Crystal record: Sr2LaTaN4 (C2/m)

The starting structure is that of SrCeN2 (R-3m), with Ce replaced by equal parts of La and Ta in one ordered arrangement.

VASP relaxed the cell in PBE, with PBE PAW potentials (N, Sr_sv, La, Ta_pv), a 520 eV cutoff, Gaussian smearing of 0.1 eV. That geometry also served for LAK (VASP). A copy was also relaxed with the machine-learned potential MACE-MPA-0.

Computing times, on virtual CPUs of a shared server
Method | k-points | One run
PBE (VASP) | 12×12×7 | 2.7 min on 8 CPUs
LAK (VASP) | 12×12×7 | 8.4 min on 6 CPUs
MACE-MPA-0 | n/a | under 1 s on 1 CPU
One run is the wall time to compute the 8-atom cell from scratch, at fixed geometry with those k-points, plus any analysis of its bands, orbitals and charges, which differs between methods.

A machine-learned potential finds that this structure, once disturbed, distorts and gains at least 61 meV per atom.

The crystal is monoclinic (C2/m). Its primitive cell in JSON:
{"lattice_angstrom": [[6.0354, -1.7247, -0.0257], [6.0354, 1.7247, -0.0257], [-1.1077, 0.0, 6.1333]], "species": ["N", "N", "N", "N", "Sr", "Sr", "La", "Ta"], "fractional": [[0.9021, 0.9021, 0.1049], [0.0979, 0.0979, 0.8951], [0.3967, 0.3967, 0.6849], [0.6033, 0.6033, 0.3151], [0.7551, 0.7551, 0.7634], [0.2449, 0.2449, 0.2366], [0.0, 0.0, 0.5], [0.5, 0.5, 0.0]]}

Sr has 6 N at 2.51 to 3.05 Å; La has 6 N at 2.53 Å; Ta has 6 N at 2.13 to 2.25 Å.

At 0 K, MACE-MPA-0 finds it unstable, with imaginary vibration at the zone centre (down to 240i cm⁻¹).

Method | Band gap (eV) | Formation energy (eV/atom) | Volume per atom (Å³) | Bulk modulus (GPa)
PBE | 0.22 | −1.028 | 15.95 | n/a
MACE-MPA-0 | n/a | −1.074 | 15.85 | 116
LAK | 0.67 | n/a | n/a | n/a